Computed properties of Ti2Nb2Cr6CoNi (P2/m)

This crystal was built from Nb2Cr3Co (R-3m) by making a 1 + 1 superlattice of Nb and Ta (11-20) planes ({110} on the underlying cubic axes), then replacing 50% of the Co by Ni in an ordered pattern, then replacing Ta by Ti.

The geometry is from r2SCAN (our DFT code, 500 eV cutoff) under symmetry constraints. Values from the hybrid HSE06 (our DFT code), PBEsol (our DFT code) and the machine-learned potential MACE-MPA-0 follow a separate relaxation.

Computing times, on virtual CPUs of a shared AMD EPYC server
Method | k-points | One run
r2SCAN (our DFT code) | 6×7×5 | 1.7 min on 1 CPU
r2SCAN (VASP) | 6×7×5 | not given
PBEsol (our DFT code) | 6×7×5 | 62 s on 1 CPU
SCAN+rVV10 (VASP) | 6×7×5 | not given
r2SCAN+rVV10 (our DFT code) | 6×7×5 | 84 s on 1 CPU
HSEsol (our DFT code) | 6×7×5 | 86 s on 8 CPUs
HSE06 (our DFT code) | 6×7×5 | 1.7 min on 8 CPUs
MACE-MPA-0 | n/a | under 1 s on 1 CPU
One run is the wall time to compute the 12-atom cell from scratch, at fixed geometry with those k-points, plus any analysis of its bands, orbitals and charges, which differs between methods.

The properties listed below are for a state with no moment on Co, Cr or Ni. HSE06 tends to make a metal's bands too wide and its moments too large, so a GGA is often nearer to measurement. The density of states is a broadened average over interpolated bands, and can be 20% or more from the value at the Fermi level itself.

data_Ti2Nb2Cr6CoNi
_symmetry_space_group_name_H-M 'P2/m'
_symmetry_Int_Tables_number 10
_cell_length_a 4.928
_cell_length_b 4.706
_cell_length_c 6.817
_cell_angle_alpha 90
_cell_angle_beta 93.21
_cell_angle_gamma 90
loop_
_atom_site_label
_atom_site_fract_x
_atom_site_fract_y
_atom_site_fract_z
Cr1 0.2513 0.2473 0.7473
Cr2 0.5 0 0
Cr3 0 0.5 0.5
Ni1 0 0 0
Co1 0.5 0.5 0.5
Ti1 0.2504 0 0.3779
Nb1 0.25 0.5 0.1276

Method | Formation energy (eV/atom) | Volume per atom (Å³) | Bulk modulus (GPa) | Density of states within 0.4 eV of E_F (states/eV per atom)
r2SCAN | 0.072 | 13.16 | n/a | 1.19
HSE06 | 0.567 | 12.93 | n/a | 0.81
PBEsol | −0.107 | 12.92 | n/a | 1.24
MACE-MPA-0 | −0.130 | 13.47 | 190 | n/a

It has no band gap in r2SCAN. It has none in HSEsol or HSE06 either.

At 0 K, MACE-MPA-0 finds no imaginary vibration in a supercell of 48 atoms. In r2SCAN it is unstable against its elements.